Relaxed structures: SrCuAs

In SrCuAs, one Sr atom in 10 was replaced by Ag, La or Lu. All runs used one cell of 30 atoms, in which the atoms and the lattice relaxed.

SrCuAs (I41md), relaxed in r2SCAN:
{"group": "I4_1md", "cell": {"a": 4.277, "c": 14.638}, "sites": [["As", "4a", 0, 0, 0.4166], ["Cu", "4a", 0, 0, 0.5842], ["Sr", "4a", 0, 0, 0.9999]]}

SrCuAs (I41md), relaxed in HSE06:
{"group": "I4_1md", "cell": {"a": 4.293, "c": 14.752}, "sites": [["As", "4a", 0, 0, 0.4166], ["Cu", "4a", 0, 0, 0.584], ["Sr", "4a", 0, 0, 0]]}

Ag substituting for Sr in SrCuAs (I41md), 1 in 10, relaxed in r2SCAN:
30
Lattice="8.5167 -4.2709 0 4.2542 8.5334 0 2.1313 -6.4021 7.2662" pbc="T T T"
Sr 4.229 -0.005 0.022
Sr 8.523 -0.018 0.024
Sr 4.248 4.281 0.024
Sr 8.542 4.268 0.022
As 2.137 2.148 1.238
As 6.385 2.131 1.235
As 10.634 2.114 1.238
As 6.385 -2.091 1.253
As 6.386 6.354 1.253
Cu 6.457 -4.259 2.346
Cu 2.06 -0.012 2.346
Cu 6.381 0.022 2.445
Cu 10.644 -0.004 2.441
Cu 6.39 4.24 2.445
Sr 8.5 -6.393 3.63
Sr 8.534 -2.149 3.63
Sr 4.258 -2.135 3.662
Sr 4.237 2.124 3.665
Sr 8.534 2.139 3.665
As 6.391 -4.268 4.853
As 10.643 -4.274 4.853
As 2.128 -4.237 4.877
As 6.388 -0.034 4.877
As 10.644 -0.004 4.89
Cu 8.557 -8.579 6.105
Cu 4.224 -4.324 6.096
Cu 8.517 -4.271 6.061
Cu 12.809 -4.218 6.096
Cu 8.477 0.037 6.105
Ag 6.385 2.131 6.595

Ag substituting for Sr in SrCuAs (I41md), 1 in 10, relaxed in PBEsol:
30
Lattice="8.4152 -4.2222 0 4.2021 8.4334 0 2.1065 -6.3278 7.2074" pbc="T T T"
Sr 4.179 -0.007 0.024
Sr 8.422 -0.023 0.021
Sr 4.195 4.234 0.021
Sr 8.439 4.218 0.024
As 6.311 -2.072 1.242
As 2.107 2.117 1.224
As 6.309 2.106 1.221
As 10.511 2.094 1.224
As 6.307 6.284 1.242
Cu 6.383 -4.211 2.336
Cu 2.032 -0.011 2.336
Cu 6.308 0.022 2.427
Cu 10.516 -0.005 2.42
Cu 6.31 4.189 2.427
Sr 8.398 -6.324 3.607
Sr 4.208 -2.111 3.635
Sr 8.433 -2.121 3.607
Sr 4.187 2.098 3.635
Sr 8.431 2.113 3.635
As 2.103 -4.184 4.838
As 6.315 -4.22 4.813
As 10.515 -4.225 4.813
As 6.312 -0.038 4.838
As 10.516 -0.005 4.849
Cu 4.179 -4.286 6.043
Cu 8.415 -4.222 6.014
Cu 12.651 -4.159 6.043
Cu 8.452 -8.493 6.056
Cu 8.378 0.048 6.056
Ag 6.309 2.106 6.531

Ag substituting for Sr in SrCuAs (I41md), 1 in 10, relaxed in HSE06:
30
Lattice="8.5324 -4.2856 0 4.2627 8.5641 0 2.1349 -6.4248 7.3457" pbc="T T T"
Sr 4.233 -0.005 0.016
Sr 8.537 -0.024 0.02
Sr 4.258 4.302 0.02
Sr 8.562 4.284 0.016
As 6.388 -2.093 1.269
As 6.398 2.139 1.252
As 10.647 2.116 1.252
As 2.148 2.162 1.252
As 6.407 6.372 1.269
Cu 6.459 -4.274 2.382
Cu 2.074 -0.011 2.382
Cu 6.392 0.025 2.48
Cu 10.664 -0.004 2.479
Cu 6.403 4.253 2.48
Sr 8.515 -6.415 3.661
Sr 8.55 -2.156 3.661
Sr 4.266 -2.143 3.695
Sr 4.245 2.133 3.703
Sr 8.55 2.146 3.703
As 6.404 -4.282 4.905
As 10.661 -4.289 4.905
As 2.13 -4.246 4.932
As 6.402 -0.04 4.932
As 10.664 -0.004 4.939
Cu 8.532 -4.286 6.139
Cu 8.564 -8.602 6.182
Cu 4.241 -4.329 6.169
Cu 12.824 -4.242 6.169
Cu 8.501 0.031 6.182
Ag 6.398 2.139 6.619

La substituting for Sr in SrCuAs (I41md), 1 in 10, relaxed in r2SCAN:
30
Lattice="8.5455 -4.2667 0 4.2733 8.5346 0 2.1361 -6.4007 7.3087" pbc="T T T"
La 8.546 -4.267 0.014
Sr 4.282 0.005 0.003
Sr 8.537 4.263 0.003
As 6.439 -2.156 1.213
As 2.092 2.111 1.207
As 6.409 2.134 1.217
As 10.727 2.156 1.207
As 6.38 6.424 1.213
Cu 6.441 -4.266 2.431
Cu 2.104 0 2.431
Cu 6.419 0.002 2.422
Cu 10.682 0.001 2.41
Cu 6.4 4.266 2.422
Sr 4.258 2.129 3.649
Sr 8.561 2.139 3.649
Sr 8.546 -6.405 3.683
Sr 4.273 -2.133 3.662
Sr 8.545 -2.128 3.683
As 2.133 -4.3 4.882
As 6.402 -4.259 4.876
As 10.689 -4.275 4.876
As 6.412 0.034 4.882
As 10.682 0.001 4.872
Cu 8.542 -8.567 6.075
Cu 4.269 -4.299 6.071
Cu 8.546 -4.267 6.073
Cu 12.822 -4.235 6.071
Cu 8.549 0.033 6.075
Sr 10.684 -6.389 7.303
Sr 6.407 -2.144 7.303

La substituting for Sr in SrCuAs (I41md), 1 in 10, relaxed in PBEsol:
30
Lattice="8.452 -4.2199 0 4.2267 8.4413 0 2.1126 -6.3306 7.2417" pbc="T T T"
La 8.452 -4.22 0.013
Sr 4.234 0.004 0.007
Sr 8.444 4.217 0.007
As 6.374 -2.132 1.201
As 2.062 2.089 1.196
As 6.339 2.111 1.205
As 10.616 2.132 1.196
As 6.304 6.353 1.201
Cu 6.374 -4.22 2.409
Cu 2.078 0 2.409
Cu 6.349 0 2.398
Cu 10.565 0.001 2.386
Cu 6.329 4.222 2.398
Sr 4.226 -2.11 3.628
Sr 4.211 2.106 3.614
Sr 8.468 2.116 3.614
Sr 8.453 -6.336 3.651
Sr 8.451 -2.103 3.651
As 2.11 -4.26 4.835
As 6.331 -4.211 4.831
As 10.573 -4.229 4.831
As 6.342 0.04 4.835
As 10.565 0.001 4.827
Cu 8.45 -8.474 6.019
Cu 4.221 -4.253 6.016
Cu 8.452 -4.22 6.017
Cu 12.683 -4.186 6.016
Cu 8.454 0.034 6.019
Sr 10.568 -6.319 7.237
Sr 6.336 -2.121 7.237

Lu substituting for Sr in SrCuAs (I41md), 1 in 10, relaxed in r2SCAN:
30
Lattice="8.4949 -4.2365 0 4.2449 8.468 0 2.125 -6.3522 7.2843" pbc="T T T"
Lu 8.495 -4.236 0.015
Sr 4.256 -0.012 0.008
Sr 8.483 4.243 0.008
As 6.441 -2.166 1.203
As 2.033 2.055 1.18
As 6.37 2.116 1.207
As 10.707 2.176 1.18
As 6.299 6.398 1.203
Cu 6.464 -4.233 2.409
Cu 2.031 -0.003 2.409
Cu 6.405 0.004 2.421
Cu 10.617 -0.002 2.388
Cu 6.335 4.228 2.421
Sr 4.215 2.101 3.625
Sr 8.525 2.13 3.625
Sr 8.493 -6.365 3.678
Sr 4.247 -2.118 3.658
Sr 8.496 -2.108 3.678
As 2.12 -4.301 4.887
As 6.361 -4.225 4.861
As 10.629 -4.248 4.861
As 10.617 -0.002 4.859
As 6.375 0.065 4.887
Cu 8.524 -8.575 6.071
Cu 4.216 -4.351 6.059
Cu 8.495 -4.236 6.053
Cu 12.774 -4.122 6.059
Cu 8.466 0.102 6.071
Sr 10.634 -6.342 7.267
Sr 6.356 -2.131 7.267

Lu substituting for Sr in SrCuAs (I41md), 1 in 10, relaxed in PBEsol:
30
Lattice="8.4059 -4.1914 0 4.201 8.3789 0 2.1024 -6.2852 7.222" pbc="T T T"
Lu 8.406 -4.191 0.019
Sr 4.212 -0.013 0.014
Sr 8.395 4.201 0.014
As 6.379 -2.141 1.193
As 2.006 2.039 1.171
As 6.303 2.094 1.195
As 10.601 2.149 1.171
As 6.228 6.329 1.193
Cu 6.399 -4.19 2.393
Cu 2.007 -0.001 2.393
Cu 6.339 0.001 2.398
Cu 10.506 -0.002 2.366
Cu 6.268 4.186 2.398
Sr 4.203 -2.096 3.627
Sr 4.17 2.08 3.59
Sr 8.437 2.108 3.59
Sr 8.405 -6.3 3.65
Sr 8.407 -2.083 3.65
As 2.098 -4.26 4.839
As 6.294 -4.18 4.82
As 10.518 -4.203 4.82
As 10.506 -0.002 4.817
As 6.308 0.068 4.839
Cu 8.431 -8.485 6.018
Cu 4.176 -4.307 6.006
Cu 8.406 -4.191 6.001
Cu 12.636 -4.076 6.006
Cu 8.381 0.102 6.018
Sr 10.523 -6.274 7.204
Sr 6.289 -2.109 7.204

Lu substituting for Sr in SrCuAs (I41md), 1 in 10, relaxed in HSE06:
30
Lattice="8.5316 -4.2468 0 4.2635 8.4889 0 2.1341 -6.3679 7.3354" pbc="T T T"
Lu 8.532 -4.247 0.027
Sr 4.276 -0.009 0.005
Sr 8.519 4.251 0.005
As 6.47 -2.174 1.208
As 2.04 2.058 1.186
As 6.398 2.121 1.219
As 10.755 2.184 1.186
As 6.325 6.416 1.208
Cu 6.473 -4.243 2.436
Cu 2.059 -0.004 2.436
Cu 6.434 0 2.44
Cu 10.663 -0.002 2.402
Cu 6.361 4.242 2.44
Sr 8.528 -6.376 3.702
Sr 4.266 -2.123 3.685
Sr 8.535 -2.118 3.702
Sr 4.236 2.103 3.651
Sr 8.559 2.139 3.651
As 2.128 -4.312 4.926
As 10.672 -4.259 4.895
As 6.391 -4.235 4.895
As 10.663 -0.002 4.884
As 6.404 0.065 4.926
Cu 8.55 -8.579 6.109
Cu 4.242 -4.341 6.098
Cu 8.532 -4.247 6.099
Cu 12.821 -4.153 6.098
Cu 8.513 0.086 6.109
Sr 10.677 -6.357 7.314
Sr 6.386 -2.136 7.314
